Relaxed structures: Mg2Zn3SeTe4

One point defect at a time was put into Mg2Zn3SeTe4: Mg vacancy (next to 4 Te); Te vacancy (site 4 of 4). The perfect cell has 30 atoms. Its lattice was held, and the atoms relaxed.

Mg2Zn3SeTe4 (Cm), relaxed in PBE (VASP):
{"group": "Cm", "cell": {"a": 7.607, "b": 4.392, "c": 18.223, "beta": 98.0}, "sites": [["Mg", "2a", 0.2032, 0.5, 0.1088], ["Mg", "2a", 0.4993, 0, 0.4984], ["Se", "2a", 0.2509, 0.5, 0.2526], ["Te", "2a", 0.0516, 0.5, 0.6543], ["Te", "2a", 0.1462, 0, 0.4389], ["Te", "2a", 0.3498, 0, 0.0488], ["Te", "2a", 0.4503, 0.5, 0.852], ["Zn", "2a", 0.0971, 0, 0.2912], ["Zn", "2a", 0.3, 0, 0.9009], ["Zn", "2a", 0.4015, 0.5, 0.7042]]}

A neutral Mg vacancy (next to 4 Te) in Mg2Zn3SeTe4 (Cm), 30-atom cell, spin-polarized, relaxed in PBE (VASP):
29
Lattice="-6.5876 -3.8034 0 -6.5876 3.8034 0 2.1959 -1.2678 -18.0457" pbc="T T T"
Te -4.39 -2.535 -17.174
Te -6.587 1.267 -17.174
Te -2.195 1.268 -17.151
Mg -8.783 0.01 -16.036
Mg -4.4 -0.006 -16.036
Mg 0.011 -0.006 -16.037
Se -8.781 0.014 -13.45
Se -4.402 -0.01 -13.45
Se 0.019 -0.011 -13.45
Zn -6.576 -1.265 -12.69
Zn -2.193 -1.279 -12.69
Zn -4.392 2.536 -12.692
Te -6.841 -1.413 -10.054
Te -2.197 -0.976 -10.054
Te -4.148 2.395 -10.05
Mg -4.391 -2.531 -9.149
Mg -6.591 1.265 -9.149
Te -2.196 1.268 -6.415
Te -4.392 -2.533 -6.276
Te -6.59 1.267 -6.276
Zn -8.785 -0.08 -5.406
Zn -4.324 0.041 -5.406
Zn -0.064 0.037 -5.408
Te -8.79 0 -2.707
Te -4.395 0.006 -2.707
Te -0.002 0.001 -2.708
Zn -6.592 -1.267 -1.797
Zn -2.199 -1.264 -1.797
Zn -4.393 2.536 -1.782

A neutral Te vacancy (site 4 of 4) in Mg2Zn3SeTe4 (Cm), 30-atom cell, relaxed in PBE (VASP):
29
Lattice="-6.5876 -3.8034 0 -6.5876 3.8034 0 2.1959 -1.2678 -18.0457" pbc="T T T"
Te -4.391 -2.537 -16.997
Te -2.194 1.267 -16.997
Mg 0 -0.506 -16.192
Mg -8.345 0.253 -16.192
Mg -4.828 0.252 -16.191
Se -8.765 0.013 -13.578
Se -4.414 0.013 -13.576
Se -0.002 -0.023 -13.578
Zn -2.162 -1.287 -12.862
Zn -6.589 -1.228 -12.862
Zn -4.428 2.517 -12.862
Te -10.972 -1.263 -10.153
Te -6.588 -1.276 -10.153
Te -2.202 -1.264 -10.153
Mg -4.392 -2.535 -9.066
Mg -6.587 1.268 -9.083
Mg -2.196 1.268 -9.066
Te -4.389 -2.535 -6.203
Te -6.592 1.27 -6.214
Te -2.195 1.265 -6.203
Zn -6.582 -3.803 -5.298
Zn -8.781 -0.005 -5.298
Zn -4.4 0.005 -5.301
Te -6.553 -3.784 -2.588
Te -8.783 -0.039 -2.588
Te -4.425 0.019 -2.59
Zn -2.196 -1.268 -2.07
Zn -6.586 -1.268 -1.57
Zn -4.391 2.535 -1.57
